Relaxed structures: Ca2SiO4

A uniaxial stress strained Ca2SiO4 along [100]. Positive strain is tensile. The atoms and the rest of the lattice relaxed, so that the only stress is the imposed one.

Ca2SiO4 (P21/c), -1.5% uniaxial strain along [100], relaxed in PBEsol (VASP):
{"group": "P2_1/c", "cell": {"a": 5.626, "b": 8.242, "c": 9.124, "beta": 118.14}, "sites": [["Ca", "4e", 0.1452, 0.0101, 0.3638], ["Ca", "4e", 0.4142, 0.1575, 0.1266], ["O", "4e", 0.0239, 0.1911, 0.5199], ["O", "4e", 0.2109, 0.5608, 0.3973], ["O", "4e", 0.3363, 0.6036, 0.7165], ["O", "4e", 0.4926, 0.6803, 0.0665], ["Si", "4e", 0.2458, 0.6941, 0.5397]]}

Ca2SiO4 (P21/c), -3% uniaxial strain along [100], relaxed in PBEsol (VASP):
{"group": "P2_1/c", "cell": {"a": 5.54, "b": 8.283, "c": 9.155, "beta": 117.92}, "sites": [["Ca", "4e", 0.1423, 0.0078, 0.3627], ["Ca", "4e", 0.4101, 0.1575, 0.1256], ["O", "4e", 0.0209, 0.1894, 0.5158], ["O", "4e", 0.2094, 0.5623, 0.3993], ["O", "4e", 0.3413, 0.6045, 0.7181], ["O", "4e", 0.4998, 0.1812, 0.4321], ["Si", "4e", 0.2501, 0.6948, 0.5424]]}

Ca2SiO4 (P21/c), -4.5% uniaxial strain along [100], relaxed in PBEsol (VASP):
{"group": "P2_1/c", "cell": {"a": 5.455, "b": 8.323, "c": 9.189, "beta": 117.73}, "sites": [["Ca", "4e", 0.1388, 0.0054, 0.3612], ["Ca", "4e", 0.4054, 0.1573, 0.1244], ["O", "4e", 0.0172, 0.1877, 0.5115], ["O", "4e", 0.2078, 0.5639, 0.4016], ["O", "4e", 0.3468, 0.6053, 0.7199], ["O", "4e", 0.4913, 0.1824, 0.4304], ["Si", "4e", 0.2551, 0.6955, 0.5453]]}

Ca2SiO4 (P21/c), -4.5% uniaxial strain along [100], other dimensions held, relaxed in PBEsol (VASP):
{"group": "P2_1/c", "cell": {"a": 5.455, "b": 8.199, "c": 9.005, "beta": 117.26}, "sites": [["Ca", "4e", 0.141, 0.0076, 0.3637], ["Ca", "4e", 0.41, 0.1572, 0.128], ["O", "4e", 0.0223, 0.19, 0.5163], ["O", "4e", 0.2089, 0.5585, 0.399], ["O", "4e", 0.3442, 0.6041, 0.7208], ["O", "4e", 0.4981, 0.1816, 0.4322], ["Si", "4e", 0.2503, 0.6933, 0.5425]]}
